Relaxed structures: MgFeRhPt

One point defect at a time was put into MgFeRhPt: Mg vacancy; Rh-on-Mg antisite; Mg-on-Fe antisite. The perfect cell has 32 atoms. Its lattice was held, and the atoms relaxed.

MgFeRhPt (F-43m), spin-polarized, relaxed in PBEsol:
{"group": "F-43m", "cell": {"a": 6.073}, "sites": [["Fe", "4b", 0, 0, 0.5], ["Mg", "4a", 0, 0, 0], ["Pt", "4c", 0.25, 0.25, 0.25], ["Rh", "4d", 0.25, 0.25, 0.75]]}

A neutral Mg vacancy in MgFeRhPt (F-43m), 32-atom cell, spin-polarized, relaxed in PBEsol:
{"group": "F-43m", "cell": {"a": 12.147}, "sites": [["Fe", "4c", 0.25, 0.25, 0.25], ["Fe", "4d", 0.25, 0.25, 0.75], ["Fe", "24f", 0, 0, 0.2487], ["Mg", "4b", 0, 0, 0.5], ["Mg", "24g", 0.0002, 0.25, 0.75], ["Pt", "16e", 0.1203, 0.1203, 0.8797], ["Pt", "16e", 0.1251, 0.1251, 0.3749], ["Rh", "16e", 0.1199, 0.1199, 0.1199], ["Rh", "16e", 0.125, 0.125, 0.625]]}

A neutral Mg vacancy in MgFeRhPt (F-43m), 32-atom cell, spin-polarized, relaxed in r2SCAN:
{"group": "F-43m", "cell": {"a": 12.227}, "sites": [["Fe", "4c", 0.25, 0.25, 0.25], ["Fe", "4d", 0.25, 0.25, 0.75], ["Fe", "24f", 0, 0, 0.2478], ["Mg", "4b", 0, 0, 0.5], ["Mg", "24g", 0, 0.25, 0.75], ["Pt", "16e", 0.1217, 0.1217, 0.8783], ["Pt", "16e", 0.1249, 0.1249, 0.3751], ["Rh", "16e", 0.1209, 0.1209, 0.1209], ["Rh", "16e", 0.1248, 0.1248, 0.6248]]}

A neutral Rh-on-Mg antisite in MgFeRhPt (F-43m), 32-atom cell, spin-polarized, relaxed in PBEsol:
{"group": "F-43m", "cell": {"a": 12.147}, "sites": [["Fe", "4c", 0.25, 0.25, 0.25], ["Fe", "4d", 0.25, 0.25, 0.75], ["Fe", "24f", 0, 0, 0.2434], ["Mg", "4b", 0, 0, 0.5], ["Mg", "24g", 0.0003, 0.25, 0.25], ["Pt", "16e", 0.1243, 0.1243, 0.3757], ["Pt", "16e", 0.1273, 0.1273, 0.8727], ["Rh", "4a", 0, 0, 0], ["Rh", "16e", 0.1244, 0.1244, 0.6244], ["Rh", "16e", 0.1269, 0.1269, 0.1269]]}

A neutral Rh-on-Mg antisite in MgFeRhPt (F-43m), 32-atom cell, spin-polarized, relaxed in r2SCAN:
{"group": "F-43m", "cell": {"a": 12.227}, "sites": [["Fe", "4c", 0.25, 0.25, 0.25], ["Fe", "4d", 0.25, 0.25, 0.75], ["Fe", "24f", 0, 0, 0.2433], ["Mg", "4b", 0, 0, 0.5], ["Mg", "24g", 0.0003, 0.25, 0.25], ["Pt", "16e", 0.1244, 0.1244, 0.3756], ["Pt", "16e", 0.1276, 0.1276, 0.8724], ["Rh", "4a", 0, 0, 0], ["Rh", "16e", 0.1241, 0.1241, 0.6241], ["Rh", "16e", 0.1267, 0.1267, 0.1267]]}

A neutral Mg-on-Fe antisite in MgFeRhPt (F-43m), 32-atom cell, spin-polarized, relaxed in PBEsol:
{"group": "F-43m", "cell": {"a": 12.147}, "sites": [["Fe", "4c", 0.25, 0.25, 0.25], ["Fe", "24f", 0, 0, 0.2503], ["Mg", "4a", 0, 0, 0], ["Mg", "4b", 0, 0, 0.5], ["Mg", "4d", 0.25, 0.25, 0.75], ["Mg", "24g", 0.001, 0.25, 0.75], ["Pt", "16e", 0.1226, 0.1226, 0.8774], ["Pt", "16e", 0.1257, 0.1257, 0.3743], ["Rh", "16e", 0.1218, 0.1218, 0.6218], ["Rh", "16e", 0.1255, 0.1255, 0.1255]]}

A neutral Mg-on-Fe antisite in MgFeRhPt (F-43m), 32-atom cell, spin-polarized, relaxed in r2SCAN:
{"group": "F-43m", "cell": {"a": 12.227}, "sites": [["Fe", "4c", 0.25, 0.25, 0.25], ["Fe", "24f", 0, 0, 0.2501], ["Mg", "4a", 0, 0, 0], ["Mg", "4b", 0, 0, 0.5], ["Mg", "4d", 0.25, 0.25, 0.75], ["Mg", "24g", 0.0012, 0.25, 0.75], ["Pt", "16e", 0.1228, 0.1228, 0.8772], ["Pt", "16e", 0.1256, 0.1256, 0.3744], ["Rh", "16e", 0.1221, 0.1221, 0.6221], ["Rh", "16e", 0.1256, 0.1256, 0.1256]]}
